Relaxed structures: W2Sn2S3Se5

Hydrostatic pressure was applied to W2Sn2S3Se5. The atoms and the lattice relaxed at each pressure.

W2Sn2S3Se5 (P3m1), at 2 GPa, relaxed in PBE+D3(BJ) (VASP):
{"group": "P3m1", "cell": {"a": 3.403, "c": 24.282}, "sites": [["S", "1a", 0, 0, 0.8139], ["S", "1a", 0, 0, 0.9366], ["S", "1c", "2/3", "1/3", 0.1935], ["Se", "1a", 0, 0, 0.2952], ["Se", "1a", 0, 0, 0.4474], ["Se", "1c", "2/3", "1/3", 0.0501], ["Se", "1c", "2/3", "1/3", 0.5629], ["Se", "1c", "2/3", "1/3", 0.6976], ["Sn", "1a", 0, 0, 0.1257], ["Sn", "1c", "2/3", "1/3", 0.3716], ["W", "1a", 0, 0, 0.6303], ["W", "1c", "2/3", "1/3", 0.8752]]}

W2Sn2S3Se5 (P3m1), at 4 GPa, relaxed in PBE+D3(BJ) (VASP):
{"group": "P3m1", "cell": {"a": 3.378, "c": 23.907}, "sites": [["S", "1a", 0, 0, 0.813], ["S", "1a", 0, 0, 0.9378], ["S", "1c", "2/3", "1/3", 0.1939], ["Se", "1a", 0, 0, 0.2942], ["Se", "1a", 0, 0, 0.4491], ["Se", "1c", "2/3", "1/3", 0.0481], ["Se", "1c", "2/3", "1/3", 0.562], ["Se", "1c", "2/3", "1/3", 0.6992], ["Sn", "1a", 0, 0, 0.1249], ["Sn", "1c", "2/3", "1/3", 0.372], ["W", "1a", 0, 0, 0.6306], ["W", "1c", "2/3", "1/3", 0.8753]]}

W2Sn2S3Se5 (P3m1), at 6 GPa, relaxed in PBE+D3(BJ) (VASP):
{"group": "P3m1", "cell": {"a": 3.354, "c": 23.649}, "sites": [["S", "1a", 0, 0, 0.8122], ["S", "1a", 0, 0, 0.9386], ["S", "1c", "2/3", "1/3", 0.1942], ["Se", "1a", 0, 0, 0.2934], ["Se", "1a", 0, 0, 0.4505], ["Se", "1c", "2/3", "1/3", 0.0466], ["Se", "1c", "2/3", "1/3", 0.5614], ["Se", "1c", "2/3", "1/3", 0.7003], ["Sn", "1a", 0, 0, 0.1243], ["Sn", "1c", "2/3", "1/3", 0.3723], ["W", "1a", 0, 0, 0.6309], ["W", "1c", "2/3", "1/3", 0.8753]]}

W2Sn2S3Se5 (P3m1), at 8 GPa, relaxed in PBE+D3(BJ) (VASP):
{"group": "P3m1", "cell": {"a": 3.332, "c": 23.437}, "sites": [["S", "1a", 0, 0, 0.8115], ["S", "1a", 0, 0, 0.9393], ["S", "1c", "2/3", "1/3", 0.1945], ["Se", "1a", 0, 0, 0.2928], ["Se", "1a", 0, 0, 0.4515], ["Se", "1c", "2/3", "1/3", 0.0455], ["Se", "1c", "2/3", "1/3", 0.5608], ["Se", "1c", "2/3", "1/3", 0.7012], ["Sn", "1a", 0, 0, 0.1239], ["Sn", "1c", "2/3", "1/3", 0.3726], ["W", "1a", 0, 0, 0.6311], ["W", "1c", "2/3", "1/3", 0.8753]]}
